Computed properties of Cd3HgSeS3 (P1)

This crystal was built from Cd3HgTe4 (Amm2; itself made from CdTe by substitution) by replacing Te by S, then replacing 25% of the S by Se in an ordered pattern, then rearranging the Se and S atoms into a pattern of space group P1.

The geometry is from HSE06 (VASP, 450 eV cutoff). Single-point runs followed with G0W0@r2SCAN (VASP).

Computing times, on virtual CPUs of a shared Intel Xeon server
Method | k-points | One run
HSE06 (VASP) | 2×2×2 | 5.6 min on 16 CPUs
r2SCAN (VASP) | 4×4×4 | 3.7 min on 12 CPUs
HSE03 (VASP) | 2×2×2 | 4.3 min on 16 CPUs
G0W0@r2SCAN (VASP) | 2×2×2 | 35 min on 16 CPUs
One run is the wall time to compute the 16-atom cell from scratch, at fixed geometry with those k-points, plus any analysis of its bands, orbitals and charges, which differs between methods. Semilocal runs correct the energies, forces and stresses of HSE06 (VASP) for a coarse k-mesh, and a single run's time leaves them out.

The G0W0@r2SCAN gap is rough, as its basis and k-mesh aren't fully converged. Spin-orbit coupling is left out of the properties listed below, though the crystal holds Hg. The formation energy's elemental references include the S8 molecule. The HSE06 k-mesh is coarse, which can put its gap about 0.05 eV off.

The crystal is triclinic (P1). Its primitive cell in extended XYZ format, in Å:
16
Lattice="4.221 -4.2198 -5.9647 -4.2197 4.2151 -5.9604 4.2182 4.2183 5.9638" pbc="T T T"
Cd 0.005 0.003 0.003
Cd 4.216 0.053 0.044
Cd -2.106 2.115 -2.982
Cd 2.108 2.171 -2.936
Cd 2.165 2.1 2.939
Cd 2.052 6.257 -2.976
Se 2.114 0.004 -4.451
Se 0.008 2.126 -7.464
S 2.104 4.222 1.51
S -0.008 6.337 -1.486
S 4.226 2.092 -1.505
S -0.005 2.093 -1.498
S -2.114 4.21 -4.472
S 2.115 4.208 -4.481
Hg 4.17 4.169 -0.006
Hg 0.043 4.209 -0.034

Property | Method and value
Band gap (eV) | HSE06 gives 1.33, G0W0@r2SCAN gives 1.15
Formation energy (eV/atom) | HSE06 gives −0.616
Volume per atom (Å³) | HSE06 gives 26.52

In HSE06 the gap is direct in this ordered cell; the valence edge is mainly Se p and S p; the conduction edge is mainly Cd s, S s and Hg s. PBEsol in the program VASP disagrees on the band gap, giving 0.30 eV. Local-orbital PBEsol in the program SIESTA disagrees on the band gap, giving 0.42 eV.

At 0 K, the machine-learned potential MACE-MPA-0 finds no imaginary vibration at the zone centre. In HSE06 another ordering, of space group Amm2, lies 2 meV/atom lower.